Relaxed structures: YSc6N7

The amount of S in YSc6N7 was varied, by putting it in place of one N atom (site 4 of 4) in cells of 28 and 14 atoms. In each cell the atoms and the lattice relaxed.

S substituting for N (site 4 of 4) in YSc6N7 (C2/m), 7.14% S, relaxed in r2SCAN (VASP):
{"group": "P-1", "cell": {"a": 6.538, "b": 7.314, "c": 8.635, "alpha": 65.04, "beta": 67.78, "gamma": 77.11}, "sites": [["N", "1a", 0, 0, 0], ["N", "2i", 0.0726, 0.1533, 0.2755], ["N", "2i", 0.1396, 0.2929, 0.5733], ["N", "2i", 0.2141, 0.43, 0.8549], ["N", "2i", 0.2827, 0.5711, 0.1459], ["N", "2i", 0.3594, 0.7052, 0.4274], ["N", "2i", 0.4245, 0.8477, 0.7247], ["S", "1d", 0.5, 0, 0], ["Sc", "2i", 0.039, 0.5698, 0.6449], ["Sc", "2i", 0.1054, 0.7165, 0.9283], ["Sc", "2i", 0.1607, 0.8423, 0.2254], ["Sc", "2i", 0.3068, 0.1567, 0.7753], ["Sc", "2i", 0.382, 0.3062, 0.0762], ["Sc", "2i", 0.468, 0.4362, 0.3527], ["Y", "2i", 0.2536, 0.9981, 0.4957]]}

S substituting for N (site 4 of 4) in YSc6N7 (C2/m), 7.14% S, relaxed in PBEsol (VASP):
{"group": "P-1", "cell": {"a": 6.481, "b": 7.251, "c": 8.561, "alpha": 65.04, "beta": 67.79, "gamma": 77.12}, "sites": [["N", "1a", 0, 0, 0], ["N", "2i", 0.0729, 0.1532, 0.2751], ["N", "2i", 0.1399, 0.2934, 0.5726], ["N", "2i", 0.2141, 0.43, 0.855], ["N", "2i", 0.2827, 0.5714, 0.1459], ["N", "2i", 0.3595, 0.7054, 0.4273], ["N", "2i", 0.4243, 0.8476, 0.725], ["S", "1d", 0.5, 0, 0], ["Sc", "2i", 0.0386, 0.5698, 0.645], ["Sc", "2i", 0.1052, 0.7162, 0.929], ["Sc", "2i", 0.1608, 0.8429, 0.2254], ["Sc", "2i", 0.3073, 0.1565, 0.7752], ["Sc", "2i", 0.3826, 0.3061, 0.0754], ["Sc", "2i", 0.4678, 0.4357, 0.3528], ["Y", "2i", 0.2533, 0.9984, 0.496]]}

S substituting for N (site 4 of 4) in YSc6N7 (C2/m), 14.3% S, relaxed in r2SCAN (VASP):
14
Lattice="0 -3.2874 0 -7.2443 1.6437 -0.0255 3.0237 0 -7.4978" pbc="T T T"
Sc 0.59 -1.644 -6.907
N -1.538 -1.644 -6.409
Sc -3.681 -1.644 -5.706
N 1.043 0 -5.415
Sc -1.162 0 -4.863
N -3.374 0 -4.299
Y 1.512 -1.644 -3.749
N -0.847 -1.644 -3.225
Sc -3.059 -1.644 -2.66
N -5.264 -1.644 -2.108
Sc -0.54 0 -1.818
N -2.683 0 -1.114
Sc -4.811 0 -0.616
S 0 -1.644 0

S substituting for N (site 4 of 4) in YSc6N7 (C2/m), 14.3% S, relaxed in PBEsol (VASP):
14
Lattice="0 -3.2576 0 -7.1767 1.6288 -0.0244 2.9964 0 -7.4315" pbc="T T T"
Sc 0.588 -1.629 -6.854
N -1.526 -1.629 -6.354
Sc -3.655 -1.629 -5.655
N 1.04 0 -5.372
Sc -1.151 0 -4.82
N -3.342 0 -4.255
Y 1.498 -1.629 -3.716
N -0.838 -1.629 -3.201
Sc -3.03 -1.629 -2.635
N -5.221 -1.629 -2.083
Sc -0.525 0 -1.801
N -2.654 0 -1.102
Sc -4.769 0 -0.602
S 0 -1.629 0
